Magnetic moments of CsFeTiF6 (Imma)

The starting structure is that of CsNiCrF6 (Imma), with Ni replaced by Fe, and Cr replaced by Ti.

VASP relaxed the atoms and the lattice in PBE+U, with PBE PAW potentials (F, Ti_pv, Fe_pv, Cs_sv), a 520 eV cutoff, Gaussian smearing of 0.05 eV, U = 5.3 eV on Fe d and 4×4×4 k-points along the computed cell's own vectors. r2SCAN was run once at that geometry, with no U, from the same starting spins. The spins are collinear and spin–orbit coupling is left out, so no moment has an orbital part. An atom's moment is the part within a sphere round it, so the atoms' moments needn't add up to the cell's. In a test, such moments on V to Ni lay typically 0.2 to 0.4 μB from measured ordered moments. In a test, a search of spin orders like the one below ended with antiparallel spins for three in four known antiferromagnets, and with parallel ones for seven in eight ferromagnets.

Computing times, on virtual CPUs of a shared Intel Xeon server
Method | k-points | Work | Runs | Total CPU time
PBE+U (VASP) | 4×4×4 | 1 cell of 18 atoms, relaxed | 6 | 20 h
r2SCAN (VASP) | 4×4×4 | 1 cell of 18 atoms, fixed geometry | 1 | 7.6 h
A total includes any relaxation, mostly from another method's geometry, and further runs for band edges, spin states, other properties or references, whose cells and meshes can differ.

In a metal, r2SCAN tends to overstate moments. The PBE+U formation energy is against the pure elements, each relaxed by the same method but with no U on Fe. It includes the fitted corrections of Wang et al. (2021) that the Materials Project uses: −0.462 eV for each F and −2.256 eV for each Fe. In a test on known compounds, such values lay typically 0.05 eV per atom from measured enthalpies, and over 0.18 in one case of ten. It doesn't show whether the crystal is stable against other compounds.

The crystal is orthorhombic (Imma). Its 18-atom cell in extended XYZ format, in Å:
18
Lattice="-3.7286 3.8584 5.3964 3.7286 -3.8584 5.3964 3.7286 3.8584 -5.3964" pbc="T T T"
F 3.729 1.929 0.516
F 0 5.788 1.902
F 2.314 3.527 -1.339
F 1.415 4.19 4.057
F 1.415 -0.331 4.057
F -1.415 4.19 4.057
F 0 1.929 4.881
F 3.729 -1.929 3.494
F 1.415 0.331 6.736
F 2.314 -0.331 1.339
F 2.314 4.19 1.339
F 5.144 -0.331 1.339
Ti 3.729 0 0
Ti 0 0 5.396
Fe 1.864 -1.929 2.698
Fe 1.864 1.929 -2.698
Cs 0 1.929 1.302
Cs 3.729 1.929 4.094

Spin moments in μB, in the same order of atoms:
PBE+U: −0.01 0.05 0.02 0.02 0.02 0.02 −0.01 0.05 0.02 0.02 0.02 0.02 0.94 0.94 3.79 3.79 0.00 0.00
r2SCAN: 0.02 0.08 0.02 0.02 0.02 0.02 0.02 0.08 0.02 0.02 0.02 0.02 0.94 0.94 3.71 3.71 0.00 0.00

Property | Method and value
Net spin moment of the 18-atom cell | PBE+U gives 10.00 μB, r2SCAN gives 10.00 μB
Formation energy | PBE+U gives −3.218 eV/atom
Volume | PBE+U gives 17.25 Å³ per atom

In PBE+U the state given has parallel spins, and no gap or one of under 0.1 eV. Its spins started with sizes of 0.6 μB on Ti and 5 μB on Fe. The crystal was first relaxed from a start with parallel spins, and two other patterns of signs were then tried at that geometry. The first state is the one given. The nearest other had antiparallel spins that cancel, and lay 24 meV per atom of Fe or Ti above it. An order that wasn't tried may lie lower. The relaxation kept the symmetry of the atoms and their starting spins. Any distortions of under 0.02 Å were then averaged out.